Relaxed structures: SnSi5N8

One point defect at a time was put into SnSi5N8: N vacancy (site 4 of 8); Si vacancy (site 2 of 5). The perfect cell has 28 atoms. Its lattice was held, and the atoms relaxed.

A neutral N vacancy (site 4 of 8) in SnSi5N8 (Pm), 28-atom cell, spin-polarized, relaxed in HSE06 (VASP):
27
Lattice="-5.9607 0 0 0 -3.7412 6.7459 2.9803 7.8427 -0.0201" pbc="T T T"
N -1.49 5.427 0.181
N 1.49 5.442 0.171
Si -2.984 5.398 1.106
Si 0.004 5.398 1.106
Si -2.982 2.325 1.519
Si 0.002 2.325 1.519
N -4.471 1.453 1.955
N -1.49 1.455 1.976
N -3.016 3.962 2.05
N 0.036 3.962 2.05
N -2.987 -1.023 2.237
N 0.007 -1.023 2.237
Si -1.49 -0.157 2.729
Si -4.471 -0.139 2.705
Sn -2.814 4.315 4.033
Sn -0.166 4.315 4.033
N -4.471 0.121 4.442
N -1.49 0.079 4.465
N -2.973 2.418 4.729
N -0.008 2.418 4.729
N 1.49 5.183 4.695
Si -1.49 1.664 5.178
Si 1.49 1.715 5.172
Si -1.49 -1.221 5.597
Si -4.471 -1.134 5.614
N -2.979 -1.216 6.53
N -0.002 -1.216 6.53

A neutral N vacancy (site 4 of 8) in SnSi5N8 (Pm), 28-atom cell, spin-polarized, relaxed in PBEsol (VASP):
27
Lattice="-5.9783 0 0 0 -3.7354 6.7508 2.9892 7.8669 0.0001" pbc="T T T"
N -1.495 5.445 0.161
N 1.495 5.447 0.152
Si -2.993 5.411 1.1
Si 0.003 5.411 1.1
Si -2.991 2.342 1.574
Si 0.002 2.342 1.574
N -4.484 1.457 1.982
N -1.495 1.46 1.993
N -3.015 3.991 2.086
N 0.026 3.991 2.086
N -2.992 -1.028 2.211
N 0.003 -1.028 2.211
Si -4.484 -0.158 2.694
Si -1.495 -0.165 2.722
Sn -2.833 4.395 4.086
Sn -0.156 4.395 4.086
N -4.484 0.084 4.44
N -1.495 0.076 4.464
N -2.983 2.424 4.67
N -0.006 2.424 4.67
N 1.495 5.193 4.817
Si -1.495 1.683 5.148
Si 1.495 1.721 5.143
Si -1.495 -1.194 5.635
Si -4.484 -1.128 5.661
N -2.997 -1.176 6.574
N 0.007 -1.176 6.574

A neutral N vacancy (site 4 of 8) in SnSi5N8 (Pm), 28-atom cell, spin-polarized, relaxed in r2SCAN (VASP):
27
Lattice="-5.9696 0 0 0 -3.7367 6.7505 2.9848 7.8554 -0.0078" pbc="T T T"
N -1.492 5.441 0.182
N 1.492 5.457 0.173
Si -2.989 5.414 1.111
Si 0.004 5.414 1.111
Si -2.987 2.335 1.532
Si 0.002 2.335 1.532
N -4.477 1.46 1.964
N -1.492 1.463 1.984
N -3.021 3.976 2.059
N 0.036 3.976 2.059
N -2.991 -1.02 2.234
N 0.006 -1.02 2.234
Si -1.492 -0.153 2.731
Si -4.477 -0.137 2.707
Sn -2.819 4.336 4.053
Sn -0.166 4.336 4.053
N -4.477 0.116 4.447
N -1.492 0.079 4.469
N -2.977 2.416 4.72
N -0.007 2.416 4.72
N 1.492 5.187 4.748
Si -1.492 1.669 5.179
Si 1.492 1.719 5.174
Si -1.492 -1.213 5.612
Si -4.477 -1.136 5.628
N -2.984 -1.199 6.545
N 0 -1.199 6.545

A neutral Si vacancy (site 2 of 5) in SnSi5N8 (Pm), 28-atom cell, relaxed in HSE06 (VASP):
27
Lattice="-5.9607 0 0 0 -3.7412 6.7459 2.9803 7.8427 -0.0201" pbc="T T T"
N 1.239 5.384 0.041
N -1.583 5.358 0.202
Si -3.145 5.434 0.99
Si -0.143 5.415 1.186
Si -3.126 2.327 1.501
Si -0.111 2.348 1.541
N -4.601 1.49 2.049
N -1.62 1.498 1.961
N -3.18 3.997 2.003
N -0.159 -0.971 2.133
N -0.089 3.98 2.143
N -3.103 -0.939 2.208
Si -1.617 -0.118 2.672
Si -4.621 -0.145 2.846
Sn -2.957 4.296 3.973
Sn -0.149 4.234 4.138
N -4.533 -2.123 4.292
N -1.546 0.024 4.457
N -4.677 0.367 4.625
N -1.599 2.919 4.567
N 1.452 4.954 4.99
Si -1.106 1.497 5.288
N 0.767 1.574 5.325
Si -1.586 -1.289 5.641
Si -4.591 -1.047 5.608
N -3.107 -1.237 6.517
N -0.096 -1.189 6.56

A neutral Si vacancy (site 2 of 5) in SnSi5N8 (Pm), 28-atom cell, relaxed in PBEsol (VASP):
27
Lattice="-5.9783 0 0 0 -3.7354 6.7508 2.9892 7.8669 0.0001" pbc="T T T"
N 1.24 5.387 0.031
N -1.59 5.362 0.204
Si -3.16 5.449 0.988
Si -0.14 5.424 1.189
Si -3.142 2.315 1.532
Si -0.102 2.339 1.573
N -1.622 1.498 1.983
N -3.197 4.005 2.004
N -0.165 -0.995 2.132
N -4.612 1.466 2.077
N -3.099 -0.954 2.188
N -0.088 3.988 2.155
Si -1.62 -0.131 2.67
Si -4.629 -0.207 2.892
Sn -2.969 4.37 3.969
N -4.534 -2.042 4.243
Sn -0.135 4.278 4.153
N -1.557 0.044 4.462
N -4.7 0.397 4.644
N -1.617 2.986 4.598
N 1.466 4.988 5.051
Si -1.118 1.535 5.285
N 0.77 1.61 5.321
Si -4.605 -1.017 5.637
Si -1.59 -1.262 5.665
N -3.119 -1.233 6.54
N -0.092 -1.179 6.586

A neutral Si vacancy (site 2 of 5) in SnSi5N8 (Pm), 28-atom cell, relaxed in r2SCAN (VASP):
27
Lattice="-5.9696 0 0 0 -3.7367 6.7505 2.9848 7.8554 -0.0078" pbc="T T T"
N 1.246 5.409 0.058
N -1.582 5.371 0.212
Si -3.145 5.455 1.001
Si -0.143 5.434 1.201
Si -3.126 2.346 1.506
Si -0.113 2.367 1.543
N -4.606 1.51 2.047
N -1.62 1.507 1.961
N -3.18 4.015 2.011
N -0.154 -0.961 2.134
N -3.11 -0.929 2.207
N -0.09 3.995 2.156
Si -1.62 -0.11 2.673
Si -4.625 -0.119 2.828
Sn -2.969 4.301 3.995
Sn -0.143 4.208 4.172
N -4.53 -2.151 4.327
N -1.55 0.019 4.461
N -4.675 0.368 4.612
N -1.622 2.893 4.556
N 1.453 4.956 5.042
Si -1.121 1.491 5.299
N 0.761 1.595 5.314
Si -4.595 -1.045 5.611
Si -1.59 -1.289 5.65
N -3.109 -1.212 6.527
N -0.096 -1.166 6.566
